Relaxed structures: Co

Superlattices of Co and Ir were built with (0001) interfaces. Each has n planes of Co and then n of Ir, and n was varied. Each stands free: its atoms and lattice relaxed, so the two kinds of layer share one in-plane lattice. The two pure crystals are given unstrained, in the same structure.

CoIr (P-6m2), 1 + 1 superlattice, spin-polarized, not the ground state, relaxed in PBEsol (VASP):
{"group": "P-6m2", "cell": {"a": 2.648, "c": 4.108}, "sites": [["Co", "1d", "1/3", "2/3", 0.5], ["Ir", "1a", 0, 0, 0]]}

CoIr (P-3m1), 2 + 2 superlattice, spin-polarized, relaxed in PBEsol (VASP):
{"group": "P-3m1", "cell": {"a": 2.647, "c": 8.243}, "sites": [["Co", "2d", "1/3", "2/3", 0.3867], ["Ir", "2d", "1/3", "2/3", 0.8631]]}

CoIr (P-6m2), 3 + 3 superlattice, spin-polarized, relaxed in PBEsol (VASP):
{"group": "P-6m2", "cell": {"a": 2.648, "c": 12.386}, "sites": [["Co", "1b", 0, 0, 0.5], ["Co", "2h", "1/3", "2/3", 0.3474], ["Ir", "1c", "1/3", "2/3", 0], ["Ir", "2g", 0, 0, 0.182]]}

Ir (P63/mmc), relaxed in PBEsol (VASP):
{"group": "P6_3/mmc", "cell": {"a": 2.722, "c": 4.41}, "sites": [["Ir", "2c", "1/3", "2/3", 0.25]]}
